Relaxed structures: La2Pd2Pb

In La2Pd2Pb, every Pb atom was replaced by Cd or Bi. Each began in the structure of La2Pd2Pb, and the atoms and the lattice relaxed within its symmetry.

La2Pd2Pb (P4/mbm), relaxed in PBEsol:
{"group": "P4/mbm", "cell": {"a": 7.955, "c": 3.844}, "sites": [["La", "4h", 0.1777, 0.6777, 0.5], ["Pb", "2a", 0, 0, 0], ["Pd", "4g", 0.1242, 0.3758, 0]]}

La2Pd2Cd (P4/mbm), relaxed in PBEsol:
{"group": "P4/mbm", "cell": {"a": 7.749, "c": 3.952}, "sites": [["Cd", "2a", 0, 0, 0], ["La", "4h", 0.1751, 0.6751, 0.5], ["Pd", "4g", 0.128, 0.372, 0]]}
